Computed properties of SrCaPbPBi (Cmc21)

SrCaPbPBi was derived from SrCaCdPBi (Cmc21) by replacing Cd by Pb.

Method
VASP relaxed the cell in r2SCAN, with PBE PAW potentials (P, Ca_sv, Sr_sv, Pb_d, Bi_d), a 450 eV cutoff, Gaussian smearing of 0.1 eV. That geometry also served for the hybrid HSE06 (VASP). A copy was also relaxed with PBEsol (VASP) and the machine-learned potential PET-OMat-S.

Computing times, on virtual CPUs of a shared Intel Xeon server
Method | k-points | One run
r2SCAN (VASP) | 7×7×4 | not given
r2SCAN (GPAW) | 7×7×4 | 19 min on 8 CPUs
PBEsol (VASP) | 7×7×4 | not given
TASK (VASP) | 7×7×4 | not given
HSE06 (VASP) | 4×4×2 | not given
PET-OMat-S | n/a | under 1 s on 1 CPU
One run is the wall time to compute the 10-atom cell from scratch, at fixed geometry with those k-points, plus any analysis of its bands, orbitals and charges, which differs between methods.

An atom moved by 0.9 Å as the cell relaxed, so its bonds may not be those that it was built with. Spin-orbit coupling is left out of the properties listed below, though the crystal holds Bi and Pb. The formation energy's elemental references include orthorhombic P.

Structure
{"space_group": "Cmc21 (No. 36)", "abc_angstrom": [4.54, 17.474, 8.571], "angles": [90, 90, 90], "sites": [["P", "4a", 0, 0.1759, 0.0971], ["Ca", "4a", 0, 0.0286, 0.9598], ["Sr", "4a", 0, 0.2799, 0.3811], ["Pb", "4a", 0, 0.619, 0.2794], ["Bi", "4a", 0, 0.4497, 0.1775]]}

Properties
Property | r2SCAN | HSE06 | PBEsol | PET-OMat-S
Band gap (eV) | 0.26 | 0.45 | 0.12 | n/a
Formation energy (eV/atom) | −0.795 | n/a | −0.652 | −0.645
Volume per atom (Å³) | 34.00 | n/a | 31.92 | 34.61
Bulk modulus (GPa) | n/a | n/a | n/a | 26

TASK in the program VASP disagrees on the band gap, giving 0.80 eV.

Stability
At 0 K, PET-OMat-S finds no imaginary vibration in a supercell of 20 atoms.